Relaxed structures: Li3TaO4

In Li3TaO4, one Ta atom in 4 was replaced by Ge, Ru or Re. All runs used one cell of 32 atoms, in which the atoms and the lattice relaxed.

Ge substituting for Ta in Li3TaO4 (C2/c), 1 in 4, spin-polarized, relaxed in HSE06:
32
Lattice="4.2492 -4.2216 -0.0019 4.2191 4.1916 0.0089 -4.1939 0.0254 8.2752" pbc="T T T"
Li 6.288 1.074 0.934
O 4.393 -2.908 1.003
Ge 4.204 -1.058 1.031
O 4.242 0.853 0.952
Li 4.336 3.32 1.017
O 6.055 -1.217 1.071
O 2.284 -1.064 1.12
Li 2.154 1.058 1.191
O 4.084 -1.034 2.937
O 0.168 -1.052 2.956
Li 4.244 0.999 2.99
O 2.135 -3.097 3.125
Ta 2.04 -1.221 3.145
Li 0.025 1.046 3.082
Li 2.209 3.272 3.052
O 2.132 0.916 3.244
O 2.167 -0.959 5.077
Li 4.344 -0.999 5.098
O 2.15 3.037 5.117
Li 1.975 -3.379 5.161
Ta 2.298 1.17 5.199
Li 0.028 -1.038 5.254
O 0.168 1.025 5.29
O 4.166 1.042 5.252
O -1.995 1.064 7.147
O 2.014 1.023 7.157
Ta -0.135 1.164 7.223
Li 0.264 -3.173 7.28
Li 2.071 -1.08 7.288
Li -2.115 -0.983 7.325
O -0.025 -0.912 7.409
O 0.022 3.036 7.39

Ge substituting for Ta in Li3TaO4 (C2/c), 1 in 4, spin-polarized, relaxed in PBEsol:
32
Lattice="4.1952 -4.1958 -0.006 4.1931 4.1937 0.0055 -4.1615 0.0122 8.2733" pbc="T T T"
Li 6.319 1.032 0.949
O 4.217 -2.968 0.997
Ge 4.258 -1.11 1.032
O 4.222 0.858 0.953
Li 3.979 3.386 1.038
O 6.117 -1.055 1.06
O 2.292 -1.046 1.115
Li 2.068 1.067 1.123
O 4.101 -1.047 2.949
O 0.125 -1.048 2.98
Li 4.216 1.009 2.973
O 2.101 -3.076 3.145
Ta 2.003 -1.196 3.097
Li -0.019 1.025 3.097
Li 2.166 3.285 3.067
O 2.106 0.936 3.208
Li 4.291 -0.987 5.095
O 2.167 -0.947 5.055
O 2.136 3.054 5.118
Li 1.983 -3.324 5.164
Li 0.038 -1.044 5.247
O 4.152 1.055 5.227
Ta 2.278 1.179 5.173
O 0.152 1.008 5.291
O 2.025 1.037 7.139
O -1.984 1.054 7.189
Ta -0.107 1.162 7.248
Li 0.193 -3.197 7.275
Li 2.084 -1.049 7.252
Li -2.104 -0.993 7.36
O 0.025 -0.939 7.39
O 0.029 3.042 7.359

Ge substituting for Ta in Li3TaO4 (C2/c), 1 in 4, spin-polarized, relaxed in r2SCAN:
32
Lattice="4.2263 -4.2161 -0.0046 4.2015 4.1913 0.0068 -4.1785 0.0234 8.2742" pbc="T T T"
Li 6.282 1.072 0.936
O 4.338 -2.926 1.003
Ge 4.211 -1.068 1.029
O 4.233 0.86 0.954
Li 4.183 3.311 1.03
O 6.073 -1.169 1.064
O 2.28 -1.059 1.115
Li 2.129 1.035 1.162
O 4.09 -1.036 2.939
O 0.149 -1.053 2.971
Li 4.227 0.999 2.988
O 2.126 -3.097 3.116
Ta 2.027 -1.217 3.131
Li 0.016 1.039 3.086
Li 2.176 3.269 3.06
O 2.118 0.926 3.228
O 2.166 -0.962 5.072
Li 4.317 -0.997 5.095
O 2.141 3.048 5.12
Li 1.98 -3.36 5.16
O 4.162 1.048 5.234
Ta 2.292 1.178 5.188
Li 0.036 -1.038 5.253
O 0.156 1.021 5.285
O 2.024 1.029 7.154
O -1.998 1.065 7.17
Ta -0.133 1.164 7.225
Li 0.225 -3.182 7.278
Li 2.068 -1.068 7.266
Li -2.115 -0.982 7.336
O -0.011 -0.92 7.402
O 0.02 3.043 7.373

Ge substituting for Ta in Li3TaO4 (C2/c), 1 in 4, spin-polarized, relaxed in r2SCAN+D3(BJ)-ATM:
32
Lattice="4.2065 -4.1934 -0.0073 4.1812 4.1682 0.0049 -4.1632 0.0243 8.2454" pbc="T T T"
Li 6.26 1.059 0.932
O 4.311 -2.922 1
Ge 4.195 -1.065 1.024
O 4.21 0.861 0.953
Li 4.145 3.291 1.025
O 6.054 -1.161 1.054
O 2.264 -1.054 1.105
Li 2.118 1.028 1.151
O 4.077 -1.033 2.93
O 0.136 -1.05 2.967
Li 4.206 0.993 2.979
Li 2.164 3.244 3.049
O 2.116 -3.09 3.098
Ta 2.013 -1.211 3.115
Li 0.009 1.031 3.079
O 2.106 0.927 3.21
Li 1.976 -3.33 5.139
O 2.154 -0.962 5.057
Li 4.3 -0.988 5.07
O 2.13 3.042 5.105
Li 0.035 -1.03 5.23
O 4.15 1.045 5.207
Ta 2.281 1.174 5.168
O 0.146 1.02 5.259
O 2.017 1.027 7.131
O -2 1.064 7.149
Li 2.052 -1.064 7.233
Ta -0.136 1.163 7.199
Li 0.215 -3.174 7.251
Li -2.111 -0.974 7.308
O 0.014 3.041 7.34
O -0.014 -0.918 7.37

Ru substituting for Ta in Li3TaO4 (C2/c), 1 in 4, spin-polarized, relaxed in HSE06:
32
Lattice="4.2131 -4.215 -0.0015 4.2184 4.2202 0.0018 -4.1822 0.0006 8.2798" pbc="T T T"
O 4.247 0.901 0.941
Li 6.374 1.012 0.941
O 4.231 -3.001 0.993
Ru 4.313 -1.141 1.033
Li 4.029 3.376 1.037
O 6.172 -1.059 1.075
O 2.27 -1.048 1.128
Li 2.065 1.101 1.132
O 0.128 -1.052 3.002
O 4.119 -1.064 2.98
Li 4.233 1.029 2.981
Ta 1.999 -1.197 3.096
Li -0.021 1.025 3.144
Li 2.233 3.343 3.089
O 2.111 -3.068 3.154
O 2.121 0.925 3.213
Li 4.303 -0.995 5.121
O 2.156 -0.935 5.052
O 2.149 3.055 5.112
Li 1.96 -3.358 5.174
Li 0.027 -1.045 5.227
O 4.15 1.053 5.24
Ta 2.282 1.183 5.176
O 0.159 1.031 5.298
O 2.015 1.04 7.139
Li 2.099 -1.058 7.213
O -1.976 1.043 7.193
Li 0.214 -3.27 7.261
Ta -0.107 1.174 7.255
O 0.02 3.047 7.349
Li -2.126 -1.007 7.364
O 0.04 -0.947 7.368

Ru substituting for Ta in Li3TaO4 (C2/c), 1 in 4, spin-polarized, relaxed in PBEsol:
32
Lattice="4.2018 -4.2042 -0.0016 4.207 4.2094 0.0017 -4.1711 0.0006 8.2726" pbc="T T T"
O 4.237 0.915 0.947
O 4.214 -3.015 1.001
Ru 4.296 -1.134 1.032
Li 6.358 1.006 0.952
Li 4.033 3.351 1.037
O 6.177 -1.056 1.066
O 2.248 -1.04 1.12
Li 2.056 1.098 1.117
O 0.115 -1.053 3.013
O 4.116 -1.057 2.992
Li 4.224 1.026 2.993
O 2.109 -3.072 3.142
Ta 1.995 -1.194 3.094
Li -0.019 1.02 3.135
Li 2.213 3.311 3.083
O 2.111 0.935 3.203
Li 4.289 -0.993 5.128
O 2.152 -0.943 5.056
O 2.142 3.06 5.12
Li 1.975 -3.328 5.17
Li 0.028 -1.044 5.214
O 4.151 1.052 5.224
Ta 2.275 1.181 5.171
O 0.147 1.027 5.285
O 2.02 1.034 7.139
Li 2.098 -1.054 7.213
O -1.983 1.044 7.196
Ta -0.106 1.172 7.249
Li 0.19 -3.251 7.258
Li -2.116 -1.005 7.339
O 0.036 -0.952 7.348
O 0.023 3.053 7.328

Ru substituting for Ta in Li3TaO4 (C2/c), 1 in 4, spin-polarized, relaxed in r2SCAN:
32
Lattice="4.2093 -4.2123 -0.0033 4.2143 4.2174 -0.0008 -4.1826 0 8.2833" pbc="T T T"
O 4.244 0.916 0.942
Li 6.371 1.005 0.942
O 4.225 -3.02 0.998
Ru 4.309 -1.142 1.031
Li 4.038 3.36 1.036
O 6.186 -1.06 1.066
O 2.251 -1.045 1.124
Li 2.064 1.096 1.126
O 0.116 -1.056 3.016
O 4.12 -1.062 2.993
Li 4.226 1.025 2.987
O 2.108 -3.075 3.147
Ta 1.991 -1.2 3.098
Li -0.024 1.019 3.143
Li 2.222 3.325 3.086
O 2.114 0.933 3.209
Li 4.297 -0.992 5.122
O 2.152 -0.942 5.059
O 2.144 3.062 5.121
Li 1.968 -3.344 5.174
Li 0.027 -1.042 5.228
O 4.152 1.055 5.23
Ta 2.28 1.187 5.175
O 0.146 1.031 5.292
O 2.018 1.039 7.142
Li 2.095 -1.053 7.213
O -1.986 1.046 7.201
Li 0.195 -3.264 7.264
Ta -0.113 1.179 7.254
O 0.017 3.056 7.337
Li -2.127 -1.004 7.357
O 0.033 -0.952 7.356

Ru substituting for Ta in Li3TaO4 (C2/c), 1 in 4, spin-polarized, relaxed in r2SCAN+D3(BJ)-ATM:
32
Lattice="4.1899 -4.1935 -0.0057 4.195 4.1986 -0.0028 -4.1678 0.0003 8.2552" pbc="T T T"
O 4.224 0.917 0.941
Li 6.343 0.997 0.939
O 4.204 -3.015 0.995
Ru 4.289 -1.139 1.025
Li 4.022 3.34 1.03
O 6.164 -1.057 1.055
O 2.233 -1.041 1.113
Li 2.054 1.088 1.117
O 0.106 -1.054 3.009
O 4.105 -1.059 2.985
Li 4.206 1.019 2.979
O 2.097 -3.07 3.13
Ta 1.979 -1.197 3.086
Li -0.028 1.011 3.132
Li 2.209 3.305 3.073
O 2.102 0.933 3.191
O 2.14 -0.941 5.045
Li 4.277 -0.984 5.103
O 2.132 3.058 5.105
Li 1.961 -3.323 5.154
Li 0.024 -1.036 5.207
O 4.138 1.053 5.204
Ta 2.267 1.184 5.155
O 0.138 1.029 5.268
O 2.01 1.036 7.121
Li 0.185 -3.248 7.238
Li 2.081 -1.047 7.185
O -1.989 1.045 7.18
Ta -0.118 1.177 7.228
Li -2.124 -0.996 7.327
O 0.027 -0.951 7.324
O 0.013 3.052 7.305

Re substituting for Ta in Li3TaO4 (C2/c), 1 in 4, spin-polarized, relaxed in HSE06:
32
Lattice="4.2137 -4.2166 -0.0004 4.2228 4.2257 -0.001 -4.1864 -0.0051 8.3167" pbc="T T T"
O 4.215 0.889 0.939
Li 6.358 1.027 0.936
O 4.199 -3.007 0.99
Re 4.322 -1.152 1.038
Li 4.019 3.391 1.039
O 2.29 -1.011 1.141
O 6.178 -1.019 1.084
Li 2.104 1.077 1.148
O 0.136 -1.05 3.013
O 4.109 -1.091 3.048
Li 4.241 1.026 3.018
Ta 2.009 -1.199 3.136
Li 2.265 3.345 3.109
O 2.095 -3.072 3.163
O 2.127 0.931 3.234
Li -0.025 1.02 3.185
Li 4.306 -1.008 5.093
O 2.143 -0.932 5.081
O 2.158 3.062 5.132
Li 1.942 -3.375 5.197
Ta 2.285 1.193 5.198
Li 0.046 -1.059 5.3
O 0.158 1.044 5.312
O 4.151 1.047 5.261
Li 2.104 -1.053 7.221
O -1.985 1.04 7.22
O 2.017 1.058 7.163
Li 0.203 -3.304 7.284
O 0.062 -0.934 7.347
Ta -0.115 1.161 7.26
Li -2.135 -1.014 7.373
O 0.021 3.036 7.384

Re substituting for Ta in Li3TaO4 (C2/c), 1 in 4, spin-polarized, relaxed in PBEsol:
32
Lattice="4.1962 -4.2025 -0.001 4.2059 4.2121 0.0019 -4.167 -0.002 8.3109" pbc="T T T"
O 4.176 -3.009 0.999
Re 4.292 -1.14 1.038
O 4.203 0.91 0.952
Li 6.33 1.018 0.951
Li 4.032 3.352 1.042
O 2.257 -0.995 1.128
O 6.162 -1.018 1.075
Li 2.084 1.083 1.134
O 0.129 -1.05 3.031
Li 4.229 1.031 3.033
O 2.1 -3.074 3.145
Ta 2.014 -1.194 3.132
O 4.114 -1.072 3.057
Li 2.229 3.31 3.109
O 2.116 0.943 3.225
Li -0.02 1.009 3.175
Li 4.286 -1.001 5.122
O 2.141 -0.939 5.085
O 2.147 3.066 5.145
Li 1.962 -3.337 5.193
O 4.149 1.049 5.247
Ta 2.275 1.19 5.195
Li 0.043 -1.053 5.269
O 0.146 1.036 5.303
Li 2.104 -1.05 7.224
O -1.989 1.042 7.23
O 2.023 1.048 7.168
Li 0.179 -3.266 7.278
Li -2.123 -1.009 7.347
O 0.056 -0.947 7.334
Ta -0.111 1.153 7.26
O 0.025 3.038 7.361

Re substituting for Ta in Li3TaO4 (C2/c), 1 in 4, spin-polarized, relaxed in r2SCAN:
32
Lattice="4.2068 -4.2116 -0.0025 4.2158 4.2205 -0.0032 -4.1837 -0.0052 8.3237" pbc="T T T"
O 4.211 0.902 0.941
Li 6.349 1.019 0.938
O 4.191 -3.017 0.998
Re 4.312 -1.151 1.036
Li 4.031 3.367 1.038
O 2.27 -1.007 1.137
O 6.18 -1.022 1.072
Li 2.097 1.074 1.142
O 0.126 -1.054 3.029
Li 4.231 1.024 3.024
Ta 2.005 -1.202 3.139
O 4.111 -1.085 3.057
Li 2.243 3.324 3.108
O 2.094 -3.079 3.155
O 2.119 0.939 3.231
Li -0.027 1.012 3.184
Li 4.296 -1.003 5.107
O 2.139 -0.939 5.088
O 2.151 3.068 5.143
Li 1.951 -3.356 5.199
Ta 2.281 1.196 5.199
Li 0.042 -1.053 5.292
O 0.144 1.041 5.31
O 4.15 1.049 5.253
Li 2.099 -1.048 7.225
O -1.995 1.043 7.234
O 2.021 1.055 7.17
Li 0.183 -3.287 7.288
O 0.054 -0.94 7.343
Ta -0.122 1.162 7.263
Li -2.135 -1.011 7.371
O 0.018 3.042 7.373

Re substituting for Ta in Li3TaO4 (C2/c), 1 in 4, spin-polarized, relaxed in r2SCAN+D3(BJ)-ATM:
32
Lattice="4.187 -4.1927 -0.0048 4.1958 4.2014 -0.005 -4.168 -0.0046 8.2953" pbc="T T T"
O 4.191 0.904 0.942
Li 6.322 1.012 0.935
O 4.172 -3.012 0.995
Re 4.292 -1.147 1.03
Li 4.016 3.347 1.033
O 2.251 -1.006 1.125
O 6.157 -1.02 1.063
Li 2.085 1.069 1.133
O 0.116 -1.052 3.024
O 4.096 -1.081 3.048
Li 4.21 1.018 3.015
O 2.083 -3.073 3.138
Ta 1.993 -1.199 3.125
Li 2.228 3.304 3.096
O 2.106 0.939 3.213
Li -0.03 1.004 3.171
Li 4.276 -0.994 5.092
O 2.128 -0.939 5.074
O 2.138 3.063 5.128
Li 1.945 -3.335 5.179
O 4.136 1.047 5.227
Ta 2.268 1.192 5.179
Li 0.039 -1.046 5.267
O 0.135 1.038 5.286
O 2.012 1.051 7.149
Li 2.086 -1.043 7.197
O -1.997 1.042 7.213
Ta -0.125 1.159 7.238
Li 0.174 -3.27 7.262
Li -2.13 -1.003 7.341
O 0.047 -0.941 7.311
O 0.014 3.038 7.34
